Computed properties of TaB12 (Fm-3m)

TaB12 was built from HfB12 (Fm-3m) by replacing Hf by Ta.

How was it computed?
Structure relaxed by r2SCAN in the program VASP. Also run on that structure: RPA@r2SCAN (VASP). Relaxed separately: PBEsol (GPAW) and the machine-learned potential PET-OMat-S.

Computing times, on virtual CPUs of a shared Intel Xeon server
Method | k-points | One run
r2SCAN (VASP) | 8×8×8 | not given
r2SCAN (GPAW) | 8×8×8 | 4.2 min on 2 CPUs
PBEsol (GPAW) | 8×8×8 | 1.8 min on 2 CPUs
LAK (VASP) | 8×8×8 | not given
HSE06 (VASP) | 8×8×8 | not given
RPA@r2SCAN (VASP) | n/a | not given
PET-OMat-S | n/a | under 1 s on 1 CPU
One run is the wall time to compute the 13-atom cell from scratch, at fixed geometry with those k-points, plus any analysis of its bands, orbitals and charges, which differs between methods. HSE06 (VASP) takes its exact exchange from every second k-point along each axis. The RPA's time for a cell covers about twenty starts of its program, on the primitive cell and several k-meshes, which count as one run.

A machine-learned potential finds that this structure, once disturbed, distorts and gains at least 10 meV per atom. The RPA's numerical error is about 5 meV per atom in a crystal with a clear gap and 15 in one without, or at times three times that, so it doesn't resolve smaller differences. The density of states is a broadened average over interpolated bands, and can be 20% or more from the value at the Fermi level itself.

Where are the atoms?
{"space_group": "Fm-3m (No. 225)", "abc_angstrom": [7.326, 7.326, 7.326], "angles": [90, 90, 90], "sites": [["B", "48i", 0, 0.1701, 0.3299], ["Ta", "4a", 0, 0, 0]]}

What does the calculation predict?
Property | r2SCAN | PBEsol | RPA@r2SCAN | PET-OMat-S
Formation energy (eV/atom) | 0.006 | −0.013 | 0.000 | −0.002
Volume per atom (Å³) | 7.56 | 7.49 | n/a | 7.58
Bulk modulus (GPa) | 249 | 251 | n/a | 245
Density of states within 0.4 eV of E_F (states/eV per atom) | 0.12 | 0.12 | n/a | n/a
Shear modulus (GPa) | 183 | 177 | n/a | 183
Debye temperature from elasticity (K) | 991 | 972 | n/a | 990

It has no band gap in r2SCAN, and the states at the Fermi level are mainly B p and Ta d. It has none in HSE06 either.

What is known of its stability?
At 0 K, PBEsol finds no imaginary vibration at the zone centre, though PET-OMat-S finds it unstable, with imaginary vibration at the zone centre (down to 108i cm⁻¹).